Relaxed structures: Nb3S4

The amount of La in Nb3S4 was varied, by putting it in place of one Nb atom in cells of 28 and 14 atoms. In each cell the atoms and the lattice relaxed.

La substituting for Nb in Nb3S4 (P63/m), 8.33% La, relaxed in r2SCAN (doubtful: the result may have an error that comes from the set-up or the analysis):
28
Lattice="0 0 -6.9026 9.6469 -0.2374 0 -4.6163 -8.6191 0" pbc="T T T"
S 2.037 -8.194 -6.04
Nb -0.377 -7.824 -6.04
S -2.731 -6.055 -6.04
Nb 2.045 -5.473 -6.04
Nb -1.128 -4.165 -6.04
S 1.253 -3.134 -6.04
S 4.924 -3.078 -6.04
Nb 5.67 -1.205 -4.535
S 3.242 -0.841 -4.506
S 0.118 -5.781 -4.367
Nb 6.193 -4.538 -4.43
S 3.786 -5.765 -4.324
Nb 2.993 -3.421 -4.336
S 7.867 -2.713 -4.347
S 1.716 -8.348 -2.588
La -1.063 -7.61 -2.588
S -3.075 -5.803 -2.588
Nb 2.033 -5.506 -2.588
Nb -1.183 -4.126 -2.588
S 1.265 -3.151 -2.588
S 4.976 -2.998 -2.588
S 3.786 -5.765 -0.853
S 0.118 -5.781 -0.81
Nb 2.993 -3.421 -0.841
S 7.867 -2.713 -0.83
Nb 6.193 -4.538 -0.747
S 3.242 -0.841 -0.671
Nb 5.67 -1.205 -0.642

La substituting for Nb in Nb3S4 (P63/m), 8.33% La, relaxed in PBEsol (doubtful: the result may have an error that comes from the set-up or the analysis):
28
Lattice="0 0 -6.8204 9.501 -0.1872 0 -4.5884 -8.4969 0" pbc="T T T"
S 1.929 -8.042 -5.968
Nb -0.478 -7.612 -5.968
S -2.712 -5.969 -5.968
Nb 1.968 -5.412 -5.968
Nb -1.092 -4.107 -5.968
S 1.216 -3.078 -5.968
S 4.831 -2.989 -5.968
Nb 5.56 -1.173 -4.453
S 3.126 -0.804 -4.479
Nb 6.042 -4.424 -4.362
S 0.085 -5.674 -4.303
S 3.72 -5.663 -4.276
Nb 2.966 -3.312 -4.296
S 7.731 -2.629 -4.289
S 1.736 -8.177 -2.558
La -1.002 -7.522 -2.558
S -3.035 -5.745 -2.558
Nb 1.962 -5.461 -2.558
Nb -1.134 -4.09 -2.558
S 1.242 -3.102 -2.558
S 4.886 -2.913 -2.558
S 0.085 -5.674 -0.812
S 3.72 -5.663 -0.84
Nb 6.042 -4.424 -0.753
Nb 2.966 -3.312 -0.819
S 7.731 -2.629 -0.826
Nb 5.56 -1.173 -0.662
S 3.126 -0.804 -0.636

La substituting for Nb in Nb3S4 (P63/m), 8.33% La, relaxed in HSE12s (doubtful: the result may have an error that comes from the set-up or the analysis):
28
Lattice="0 0 -6.8365 9.6038 -0.2548 0 -4.5787 -8.5607 0" pbc="T T T"
S 2.046 -8.148 -5.982
Nb -0.344 -7.79 -5.982
S -2.696 -6.015 -5.982
Nb 2.053 -5.432 -5.982
Nb -1.123 -4.137 -5.982
S 1.25 -3.12 -5.982
S 4.908 -3.072 -5.982
Nb 5.649 -1.205 -4.49
S 3.253 -0.852 -4.465
Nb 6.185 -4.526 -4.391
S 0.129 -5.748 -4.325
S 3.787 -5.735 -4.286
Nb 2.982 -3.419 -4.294
S 7.833 -2.709 -4.308
S 1.694 -8.288 -2.564
La -1.085 -7.551 -2.564
S -3.074 -5.765 -2.564
Nb 2.045 -5.469 -2.564
Nb -1.186 -4.102 -2.564
S 1.258 -3.142 -2.564
S 4.965 -2.995 -2.564
S 0.129 -5.748 -0.803
S 3.787 -5.735 -0.842
Nb 2.982 -3.419 -0.833
S 7.833 -2.709 -0.819
Nb 6.185 -4.526 -0.736
S 3.253 -0.852 -0.662
Nb 5.649 -1.205 -0.637

La substituting for Nb in Nb3S4 (P63/m), 8.33% La, relaxed in HSE06 (doubtful: the result may have an error that comes from the set-up or the analysis):
28
Lattice="0 0 -6.8424 9.6182 -0.2497 0 -4.5904 -8.5687 0" pbc="T T T"
S 2.042 -8.154 -5.987
Nb -0.352 -7.79 -5.987
S -2.703 -6.025 -5.987
Nb 2.053 -5.434 -5.987
Nb -1.124 -4.142 -5.987
S 1.246 -3.116 -5.987
S 4.913 -3.073 -5.987
Nb 5.654 -1.207 -4.492
S 3.254 -0.847 -4.469
Nb 6.192 -4.526 -4.395
S 0.127 -5.751 -4.328
S 3.792 -5.74 -4.289
Nb 2.985 -3.417 -4.301
S 7.845 -2.705 -4.311
S 1.692 -8.295 -2.566
La -1.081 -7.555 -2.566
S -3.078 -5.774 -2.566
Nb 2.046 -5.47 -2.566
Nb -1.188 -4.107 -2.566
S 1.258 -3.139 -2.566
S 4.97 -2.995 -2.566
S 0.127 -5.751 -0.804
S 3.792 -5.74 -0.842
Nb 2.985 -3.417 -0.831
S 7.845 -2.705 -0.821
Nb 6.192 -4.526 -0.736
S 3.254 -0.847 -0.663
Nb 5.654 -1.207 -0.64

La substituting for Nb in Nb3S4 (P63/m), 16.7% La, relaxed in r2SCAN (doubtful: the result may have an error that comes from the set-up or the analysis):
14
Lattice="0 0 -3.455 9.6356 -0.2746 0 -4.5857 -9.1619 0" pbc="T T T"
S 1.866 -9.118 -2.591
La -0.803 -8.125 -2.591
S -2.886 -6.157 -2.591
Nb 2.059 -5.651 -2.591
Nb -1.12 -4.38 -2.591
S 1.272 -3.335 -2.591
S 4.971 -3.307 -2.591
S 0.137 -5.983 -0.864
S 3.781 -6.012 -0.864
Nb 6.206 -4.781 -0.864
Nb 3.016 -3.623 -0.864
S 7.893 -2.978 -0.864
Nb 5.694 -1.54 -0.864
S 3.264 -1.066 -0.864

La substituting for Nb in Nb3S4 (P63/m), 16.7% La, relaxed in PBEsol (doubtful: the result may have an error that comes from the set-up or the analysis):
14
Lattice="0 0 -3.4136 9.4858 -0.3546 0 -4.4292 -8.842 0" pbc="T T T"
S 1.937 -8.635 -2.56
La -0.777 -7.879 -2.56
S -2.818 -5.939 -2.56
Nb 2.043 -5.686 -2.56
Nb -1.02 -4.216 -2.56
S 1.354 -3.345 -2.56
S 4.952 -3.207 -2.56
S 3.783 -5.967 -0.853
S 0.132 -5.811 -0.853
Nb 6.111 -4.66 -0.853
Nb 3.084 -3.581 -0.853
S 7.822 -2.892 -0.853
Nb 5.622 -1.447 -0.853
S 3.172 -1.111 -0.853

La substituting for Nb in Nb3S4 (P63/m), 16.7% La, relaxed in HSE12s (doubtful: the result may have an error that comes from the set-up or the analysis):
14
Lattice="0 0 -3.4201 9.5777 -0.2121 0 -4.6202 -9.2549 0" pbc="T T T"
S 1.798 -9.298 -2.565
La -0.81 -8.181 -2.565
S -2.886 -6.207 -2.565
Nb 2.022 -5.598 -2.565
Nb -1.151 -4.43 -2.565
S 1.209 -3.315 -2.565
S 4.899 -3.316 -2.565
S 0.127 -6.005 -0.855
S 3.732 -5.959 -0.855
Nb 6.149 -4.776 -0.855
Nb 2.951 -3.593 -0.855
S 7.811 -2.979 -0.855
Nb 5.619 -1.569 -0.855
S 3.232 -1.041 -0.855

La substituting for Nb in Nb3S4 (P63/m), 16.7% La, relaxed in HSE06 (doubtful: the result may have an error that comes from the set-up or the analysis):
14
Lattice="0 0 -3.4242 9.5937 -0.2263 0 -4.6134 -9.224 0" pbc="T T T"
S 1.807 -9.243 -2.568
La -0.81 -8.154 -2.568
S -2.888 -6.192 -2.568
Nb 2.031 -5.608 -2.568
Nb -1.143 -4.416 -2.568
S 1.223 -3.316 -2.568
S 4.914 -3.315 -2.568
S 0.126 -5.994 -0.856
S 3.746 -5.97 -0.856
Nb 6.166 -4.771 -0.856
Nb 2.968 -3.601 -0.856
S 7.835 -2.972 -0.856
Nb 5.642 -1.556 -0.856
S 3.246 -1.043 -0.856
